Relaxed structures: NaMoSO

Biaxial strain was applied to NaMoSO in the (0001) plane. Positive strain is tensile. Indices refer to the conventional cell of the ordered crystal (R3m). The atoms and the rest of the lattice relaxed, so that the only stress is the imposed one.

NaMoSO (R3m), relaxed in r2SCAN:
{"group": "R3m", "cell": {"a": 3.101, "c": 19.647}, "sites": [["Mo", "3a", 0, 0, 0.9901], ["Na", "3a", 0, 0, 0.5174], ["O", "3a", 0, 0, 0.2558], ["S", "3a", 0, 0, 0.7366]]}

NaMoSO (R3m), relaxed in r2SCAN+D3(BJ)-ATM:
{"group": "R3m", "cell": {"a": 3.089, "c": 19.548}, "sites": [["Mo", "3a", 0, 0, 0.9902], ["Na", "3a", 0, 0, 0.5172], ["O", "3a", 0, 0, 0.2555], ["S", "3a", 0, 0, 0.7372]]}

NaMoSO (R3m), -1% biaxial strain in the (0001) plane, relaxed in r2SCAN:
{"group": "R3m", "cell": {"a": 3.07, "c": 19.786}, "sites": [["Mo", "3a", 0, 0, 0.9901], ["Na", "3a", 0, 0, 0.5174], ["O", "3a", 0, 0, 0.2556], ["S", "3a", 0, 0, 0.7368]]}

NaMoSO (R3m), -1% biaxial strain in the (0001) plane, relaxed in PBEsol:
{"group": "R3m", "cell": {"a": 3.022, "c": 20.016}, "sites": [["Mo", "3a", 0, 0, 0.01], ["Na", "3a", 0, 0, 0.4826], ["O", "3a", 0, 0, 0.744], ["S", "3a", 0, 0, 0.2634]]}

NaMoSO (R3m), -1% biaxial strain in the (0001) plane, relaxed in r2SCAN+D3(BJ)-ATM:
{"group": "R3m", "cell": {"a": 3.058, "c": 19.69}, "sites": [["Mo", "3a", 0, 0, 0.0098], ["Na", "3a", 0, 0, 0.4829], ["O", "3a", 0, 0, 0.7447], ["S", "3a", 0, 0, 0.2626]]}

NaMoSO (R3m), +1% biaxial strain in the (0001) plane, relaxed in r2SCAN:
{"group": "R3m", "cell": {"a": 3.132, "c": 19.507}, "sites": [["Mo", "3a", 0, 0, 0.9901], ["Na", "3a", 0, 0, 0.5174], ["O", "3a", 0, 0, 0.256], ["S", "3a", 0, 0, 0.7364]]}

NaMoSO (R3m), +1% biaxial strain in the (0001) plane, relaxed in PBEsol:
{"group": "R3m", "cell": {"a": 3.083, "c": 19.743}, "sites": [["Mo", "3a", 0, 0, 0.01], ["Na", "3a", 0, 0, 0.4825], ["O", "3a", 0, 0, 0.7437], ["S", "3a", 0, 0, 0.2638]]}

NaMoSO (R3m), +1% biaxial strain in the (0001) plane, relaxed in r2SCAN+D3(BJ)-ATM:
{"group": "R3m", "cell": {"a": 3.12, "c": 19.405}, "sites": [["Mo", "3a", 0, 0, 0.0098], ["Na", "3a", 0, 0, 0.4828], ["O", "3a", 0, 0, 0.7444], ["S", "3a", 0, 0, 0.263]]}

NaMoSO (R3m), +2% biaxial strain in the (0001) plane, relaxed in r2SCAN:
{"group": "R3m", "cell": {"a": 3.163, "c": 19.364}, "sites": [["Mo", "3a", 0, 0, 0.9901], ["Na", "3a", 0, 0, 0.5174], ["O", "3a", 0, 0, 0.2562], ["S", "3a", 0, 0, 0.7363]]}

NaMoSO (R3m), +2% biaxial strain in the (0001) plane, relaxed in PBEsol:
{"group": "R3m", "cell": {"a": 3.114, "c": 19.603}, "sites": [["Mo", "3a", 0, 0, 0.01], ["Na", "3a", 0, 0, 0.4825], ["O", "3a", 0, 0, 0.7436], ["S", "3a", 0, 0, 0.264]]}

NaMoSO (R3m), +2% biaxial strain in the (0001) plane, relaxed in r2SCAN+D3(BJ)-ATM:
{"group": "R3m", "cell": {"a": 3.151, "c": 19.26}, "sites": [["Mo", "3a", 0, 0, 0.9902], ["Na", "3a", 0, 0, 0.5171], ["O", "3a", 0, 0, 0.2558], ["S", "3a", 0, 0, 0.7369]]}

NaMoSO (R3m), +2% biaxial strain in the (0001) plane, other dimensions held, relaxed in r2SCAN:
{"group": "R3m", "cell": {"a": 3.163, "c": 19.647}, "sites": [["Mo", "3a", 0, 0, 0.99], ["Na", "3a", 0, 0, 0.518], ["O", "3a", 0, 0, 0.2566], ["S", "3a", 0, 0, 0.7353]]}

NaMoSO (R3m), +2% biaxial strain in the (0001) plane, other dimensions held, relaxed in PBEsol:
{"group": "R3m", "cell": {"a": 3.114, "c": 19.882}, "sites": [["Mo", "3a", 0, 0, 0.0101], ["Na", "3a", 0, 0, 0.4819], ["O", "3a", 0, 0, 0.7431], ["S", "3a", 0, 0, 0.2649]]}

NaMoSO (R3m), +2% biaxial strain in the (0001) plane, other dimensions held, relaxed in r2SCAN+D3(BJ)-ATM:
{"group": "R3m", "cell": {"a": 3.151, "c": 19.55}, "sites": [["Mo", "3a", 0, 0, 0.9901], ["Na", "3a", 0, 0, 0.5177], ["O", "3a", 0, 0, 0.2563], ["S", "3a", 0, 0, 0.7359]]}
